Relaxed structures: GeSb4Te7

Biaxial strain was applied to GeSb4Te7 in the (0001) plane. Positive strain is tensile. Indices refer to the conventional cell of the ordered crystal (P-3m1). The atoms and the rest of the lattice relaxed, so that the only stress is the imposed one.

GeSb4Te7 (P-3m1), -2.4% biaxial strain in the (0001) plane, relaxed in r2SCAN+rVV10 (VASP):
{"group": "P-3m1", "cell": {"a": 4.172, "c": 24.731}, "sites": [["Ge", "1b", 0, 0, 0.5], ["Sb", "2d", "1/3", "2/3", 0.6517], ["Sb", "2d", "1/3", "2/3", 0.9181], ["Te", "1a", 0, 0, 0], ["Te", "2c", 0, 0, 0.2778], ["Te", "2d", "1/3", "2/3", 0.1527], ["Te", "2d", "1/3", "2/3", 0.431]]}

GeSb4Te7 (P-3m1), -2.4% biaxial strain in the (0001) plane, relaxed in rev-vdW-DF2 (VASP):
{"group": "P-3m1", "cell": {"a": 4.2, "c": 24.29}, "sites": [["Ge", "1b", 0, 0, 0.5], ["Sb", "2d", "1/3", "2/3", 0.655], ["Sb", "2d", "1/3", "2/3", 0.9164], ["Te", "1a", 0, 0, 0], ["Te", "2c", 0, 0, 0.2723], ["Te", "2d", "1/3", "2/3", 0.1565], ["Te", "2d", "1/3", "2/3", 0.4293]]}

GeSb4Te7 (P-3m1), -1.2% biaxial strain in the (0001) plane, relaxed in r2SCAN+rVV10 (VASP):
{"group": "P-3m1", "cell": {"a": 4.223, "c": 24.417}, "sites": [["Ge", "1b", 0, 0, 0.5], ["Sb", "2d", "1/3", "2/3", 0.6521], ["Sb", "2d", "1/3", "2/3", 0.918], ["Te", "1a", 0, 0, 0], ["Te", "2c", 0, 0, 0.2773], ["Te", "2d", "1/3", "2/3", 0.1529], ["Te", "2d", "1/3", "2/3", 0.4308]]}

GeSb4Te7 (P-3m1), -1.2% biaxial strain in the (0001) plane, relaxed in rev-vdW-DF2 (VASP):
{"group": "P-3m1", "cell": {"a": 4.252, "c": 23.972}, "sites": [["Ge", "1b", 0, 0, 0.5], ["Sb", "2d", "1/3", "2/3", 0.6555], ["Sb", "2d", "1/3", "2/3", 0.9162], ["Te", "1a", 0, 0, 0], ["Te", "2c", 0, 0, 0.2718], ["Te", "2d", "1/3", "2/3", 0.1568], ["Te", "2d", "1/3", "2/3", 0.429]]}

GeSb4Te7 (P-3m1), +1.2% biaxial strain in the (0001) plane, relaxed in r2SCAN+rVV10 (VASP):
{"group": "P-3m1", "cell": {"a": 4.326, "c": 23.781}, "sites": [["Ge", "1b", 0, 0, 0.5], ["Sb", "2d", "1/3", "2/3", 0.6531], ["Sb", "2d", "1/3", "2/3", 0.9175], ["Te", "1a", 0, 0, 0], ["Te", "2c", 0, 0, 0.2761], ["Te", "2d", "1/3", "2/3", 0.1535], ["Te", "2d", "1/3", "2/3", 0.4302]]}

GeSb4Te7 (P-3m1), +1.2% biaxial strain in the (0001) plane, relaxed in rev-vdW-DF2 (VASP):
{"group": "P-3m1", "cell": {"a": 4.355, "c": 23.347}, "sites": [["Ge", "1b", 0, 0, 0.5], ["Sb", "2d", "1/3", "2/3", 0.6564], ["Sb", "2d", "1/3", "2/3", 0.9158], ["Te", "1a", 0, 0, 0], ["Te", "2c", 0, 0, 0.2707], ["Te", "2d", "1/3", "2/3", 0.1573], ["Te", "2d", "1/3", "2/3", 0.4285]]}

GeSb4Te7 (P-3m1), +2.4% biaxial strain in the (0001) plane, relaxed in r2SCAN+rVV10 (VASP):
{"group": "P-3m1", "cell": {"a": 4.377, "c": 23.452}, "sites": [["Ge", "1b", 0, 0, 0.5], ["Sb", "2d", "1/3", "2/3", 0.6537], ["Sb", "2d", "1/3", "2/3", 0.9173], ["Te", "1a", 0, 0, 0], ["Te", "2c", 0, 0, 0.2754], ["Te", "2d", "1/3", "2/3", 0.1539], ["Te", "2d", "1/3", "2/3", 0.4299]]}

GeSb4Te7 (P-3m1), +2.4% biaxial strain in the (0001) plane, relaxed in rev-vdW-DF2 (VASP):
{"group": "P-3m1", "cell": {"a": 4.407, "c": 23.048}, "sites": [["Ge", "1b", 0, 0, 0.5], ["Sb", "2d", "1/3", "2/3", 0.6569], ["Sb", "2d", "1/3", "2/3", 0.9156], ["Te", "1a", 0, 0, 0], ["Te", "2c", 0, 0, 0.2703], ["Te", "2d", "1/3", "2/3", 0.1575], ["Te", "2d", "1/3", "2/3", 0.4282]]}

GeSb4Te7 (P-3m1), +2.4% biaxial strain in the (0001) plane, other dimensions held, relaxed in r2SCAN+rVV10 (VASP):
{"group": "P-3m1", "cell": {"a": 4.377, "c": 24.1}, "sites": [["Ge", "1b", 0, 0, 0.5], ["Sb", "2d", "1/3", "2/3", 0.6512], ["Sb", "2d", "1/3", "2/3", 0.9187], ["Te", "1a", 0, 0, 0], ["Te", "2c", 0, 0, 0.2797], ["Te", "2d", "1/3", "2/3", 0.1508], ["Te", "2d", "1/3", "2/3", 0.431]]}

GeSb4Te7 (P-3m1), +2.4% biaxial strain in the (0001) plane, other dimensions held, relaxed in rev-vdW-DF2 (VASP):
{"group": "P-3m1", "cell": {"a": 4.407, "c": 23.668}, "sites": [["Ge", "1b", 0, 0, 0.5], ["Sb", "2d", "1/3", "2/3", 0.655], ["Sb", "2d", "1/3", "2/3", 0.9168], ["Te", "1a", 0, 0, 0], ["Te", "2c", 0, 0, 0.2737], ["Te", "2d", "1/3", "2/3", 0.1548], ["Te", "2d", "1/3", "2/3", 0.4291]]}
